Relaxed structures: Sn5Ge3O8

Sheets with different numbers of (001) layers were taken from layered Sn5Ge3O8, stacked as in the bulk. Indices refer to the conventional cell of the ordered crystal (Pmm2). On the tetragonal axes of the simpler crystal in which Ge and Sn aren't told apart, (001) is of the type {001}. Each sheet stands free in vacuum, and its atoms and in-plane lattice relaxed.

Sn5Ge3O8 (Pmm2), relaxed in rev-vdW-DF2 (VASP):
{"group": "Pmm2", "cell": {"a": 5.302, "b": 5.309, "c": 9.442}, "sites": [["Ge", "1a", 0, 0, 0.1437], ["Ge", "1c", 0.5, 0, 0.3523], ["Ge", "1c", 0.5, 0, 0.8592], ["O", "4i", 0.25, 0.2409, 0.2484], ["O", "4i", 0.2547, 0.2454, 0.7547], ["Sn", "1a", 0, 0, 0.6278], ["Sn", "1b", 0, 0.5, 0.3746], ["Sn", "1b", 0, 0.5, 0.8812], ["Sn", "1d", 0.5, 0.5, 0.121], ["Sn", "1d", 0.5, 0.5, 0.6279]]}

A sheet of Sn5Ge3O8 (Pmm2), 1 layer, relaxed in r2SCAN+rVV10 (VASP):
16
Lattice="5.2049 0 0 0 5.2117 0 0 0 20.0507" pbc="T T F"
Sn 0 1.303 6.508
Sn 2.602 3.909 6.509
O 1.325 0.025 7.711
O 3.88 0.025 7.711
O 1.325 2.581 7.711
O 3.88 2.581 7.711
Ge 2.602 1.303 8.697
Sn 0 3.909 8.919
Sn 2.602 3.909 11.132
Ge 0 1.303 11.357
O 1.3 0.047 12.342
O 3.905 0.047 12.342
O 1.3 2.559 12.342
O 3.905 2.559 12.342
Ge 2.602 1.303 13.333
Sn 0 3.909 13.561

A sheet of Sn5Ge3O8 (Pmm2), 1 layer, relaxed in rev-vdW-DF2 (VASP):
16
Lattice="5.2755 0 0 0 5.2809 0 0 0 20.0507" pbc="T T F"
Sn 0 1.32 6.456
Sn 2.638 3.961 6.456
O 1.343 0.024 7.665
O 3.933 0.024 7.665
O 1.343 2.616 7.665
O 3.933 2.616 7.665
Ge 2.638 1.32 8.665
Sn 0 3.961 8.877
Sn 2.638 3.961 11.174
Ge 0 1.32 11.388
O 1.317 0.046 12.387
O 3.958 0.046 12.387
O 1.317 2.594 12.387
O 3.958 2.594 12.387
Ge 2.638 1.32 13.389
Sn 0 3.961 13.609

A sheet of Sn5Ge3O8 (Pmm2), 2 layers, relaxed in r2SCAN+rVV10 (VASP):
32
Lattice="5.2194 0 0 0 5.2267 0 0 0 29.4924" pbc="T T F"
Sn 0 1.307 6.563
Sn 2.61 3.92 6.564
O 1.329 0.025 7.762
O 3.89 0.025 7.762
O 1.329 2.588 7.762
O 3.89 2.588 7.762
Ge 2.61 1.307 8.747
Sn 0 3.92 8.968
Sn 2.61 3.92 11.179
Ge 0 1.307 11.404
O 1.305 0.049 12.379
O 3.915 0.049 12.379
O 1.305 2.565 12.379
O 3.915 2.565 12.379
Ge 2.61 1.307 13.352
Sn 0 3.92 13.577
Sn 0 1.307 15.924
Sn 2.61 3.92 15.925
O 1.33 0.025 17.114
O 3.89 0.025 17.114
O 1.33 2.588 17.114
O 3.89 2.588 17.114
Ge 2.61 1.307 18.092
Sn 0 3.92 18.316
Sn 2.61 3.92 20.529
Ge 0 1.307 20.752
O 1.304 0.048 21.735
O 3.916 0.048 21.735
O 1.304 2.565 21.735
O 3.916 2.565 21.735
Ge 2.61 1.307 22.724
Sn 0 3.92 22.948

A sheet of Sn5Ge3O8 (Pmm2), 2 layers, relaxed in rev-vdW-DF2 (VASP):
32
Lattice="5.2883 0 0 0 5.2942 0 0 0 29.4924" pbc="T T F"
Sn 0 1.324 6.426
Sn 2.644 3.971 6.426
O 1.346 0.024 7.632
O 3.942 0.024 7.632
O 1.346 2.623 7.632
O 3.942 2.623 7.632
Ge 2.644 1.324 8.63
Sn 0 3.971 8.841
Sn 2.644 3.971 11.133
Ge 0 1.324 11.347
O 1.322 0.048 12.337
O 3.967 0.048 12.337
O 1.322 2.599 12.337
O 3.967 2.599 12.337
Ge 2.644 1.324 13.324
Sn 0 3.971 13.538
Sn 0 1.324 15.96
Sn 2.644 3.971 15.961
O 1.346 0.024 17.159
O 3.942 0.024 17.159
O 1.346 2.623 17.159
O 3.942 2.623 17.159
Ge 2.644 1.324 18.15
Sn 0 3.971 18.363
Sn 2.644 3.971 20.652
Ge 0 1.324 20.866
O 1.32 0.047 21.862
O 3.968 0.047 21.862
O 1.32 2.6 21.862
O 3.968 2.6 21.862
Ge 2.644 1.324 22.862
Sn 0 3.971 23.08
